Hexagonal SnZnSeTe from first principles

The starting structure is that of GaTe (P6_3/mmc), with Ga replaced by equal parts of Zn and Sn and half of the Te replaced by Se in one ordered arrangement.

Method
Structure relaxed by r2SCAN+rVV10 in the program VASP. Also run on that structure: the hybrid HSE06 (VASP) and GLLB-SC (GPAW). Relaxed separately: rev-vdW-DF2 (VASP).

Computing times, on virtual CPUs of a shared Intel Xeon server
Method | k-points | One run
r2SCAN+rVV10 (VASP) | 7×7×2 | not given
rev-vdW-DF2 (VASP) | 7×7×2 | not given
GLLB-SC (GPAW) | 7×7×2 | 66 s on 2 CPUs
r2SCANh (VASP) | 4×4×1 | not given
HSE06 (VASP) | 4×4×1 | not given
One run is the wall time to compute the 8-atom cell from scratch, at fixed geometry with those k-points, plus any analysis of its bands, orbitals and charges, which differs between methods. Semilocal runs correct the energies, forces and stresses of HSE06 (VASP) for a coarse k-mesh, and a single run's time leaves them out.

Spin-orbit coupling is left out of the properties listed below, though the crystal holds Te. The HSE06 k-mesh is coarse, which can put its gap about 0.05 eV off.

Structure
The crystal is hexagonal, P63mc (No. 186), with a = 4.063 Å, c = 16.675 Å. Its sites are Zn 2b (1/3, 2/3, 0.3503); Se 2b (2/3, 1/3, 0.3854); Sn 2b (1/3, 2/3, 0.1823); Te 2b (2/3, 1/3, 0.0820).

Properties
Property | r2SCAN+rVV10 | HSE06 | rev-vdW-DF2 | GLLB-SC
Band gap (eV) | 0.66 | 1.01 | 0.50 | 1.12
Formation energy (eV/atom) | −0.401 | n/a | −0.334 | n/a
Volume per atom (Å³) | 29.80 | n/a | 30.23 | n/a
Harmonic-mean electron mass (m_e) | 0.469 | n/a | 0.090 | n/a
Harmonic-mean hole mass (m_e) | 0.25 | 0.26 | 0.24 | 0.25

In r2SCAN+rVV10 the valence edge is mainly Se p and Te p. LDA in the program GPAW disagrees on the band gap, giving 0.19 eV.